Relaxed structures: WIr

The outermost plane of Ir on both faces of a (110) film of WIr was replaced by Al, Rh or Pt. The film has 14 atoms in its cell. They relaxed, at the in-plane lattice that an earlier step gave it.

A (110) film of WIr, about 8 Å thick, relaxed in PBEsol:
14
Lattice="5.2268 0 0 0 4.8072 0 0 0 20.0259" pbc="T T F"
Ir 1.661 3.219 6.635
W 4.263 4.004 6.692
Ir 4.92 1.507 7.599
W 2.316 0.892 7.686
W 0.544 3.978 8.823
Ir 3.158 3.237 8.854
W 3.85 0.816 10.013
Ir 1.237 1.582 10.013
Ir 4.542 3.237 11.172
W 1.93 3.978 11.203
W 0.157 0.892 12.34
Ir 2.781 1.507 12.427
W 3.437 4.004 13.334
Ir 0.812 3.219 13.391

A (110) film of WIr, about 8 Å thick, with Al for the outermost Ir, relaxed in PBEsol:
14
Lattice="5.2268 0 0 0 4.8072 0 0 0 19.7575" pbc="T T F"
Al 1.737 3.129 6.401
W 4.439 4.098 6.569
Ir 4.981 1.601 7.496
W 2.369 0.78 7.579
Ir 3.136 3.207 8.68
W 0.484 4.007 8.722
W 3.85 0.82 9.879
Ir 1.237 1.609 9.879
W 1.989 4.007 11.036
Ir 4.565 3.207 11.078
W 0.104 0.78 12.179
Ir 2.719 1.601 12.262
W 3.261 4.098 13.189
Al 0.736 3.129 13.357

A (110) film of WIr, about 8 Å thick, with Rh for the outermost Ir, relaxed in PBEsol:
14
Lattice="5.2268 0 0 0 4.8072 0 0 0 19.7575" pbc="T T F"
Rh 1.698 3.198 6.477
W 4.28 4.025 6.582
Ir 4.92 1.522 7.472
W 2.314 0.879 7.585
Ir 3.145 3.244 8.712
W 0.544 3.97 8.677
W 3.85 0.812 9.879
Ir 1.237 1.584 9.879
Ir 4.555 3.244 11.045
W 1.93 3.97 11.081
W 0.159 0.879 12.172
Ir 2.78 1.522 12.285
W 3.42 4.025 13.175
Rh 0.776 3.198 13.281

A (110) film of WIr, about 8 Å thick, with Pt for the outermost Ir, relaxed in PBEsol:
14
Lattice="5.2268 0 0 0 4.8072 0 0 0 19.7575" pbc="T T F"
Pt 1.649 3.214 6.456
W 4.282 4.017 6.563
Ir 4.915 1.509 7.464
W 2.322 0.874 7.581
Ir 3.157 3.237 8.714
W 0.535 3.984 8.697
W 3.85 0.81 9.879
Ir 1.237 1.592 9.879
Ir 4.543 3.237 11.044
W 1.939 3.984 11.061
W 0.152 0.874 12.177
Ir 2.786 1.509 12.293
W 3.419 4.017 13.195
Pt 0.824 3.214 13.302
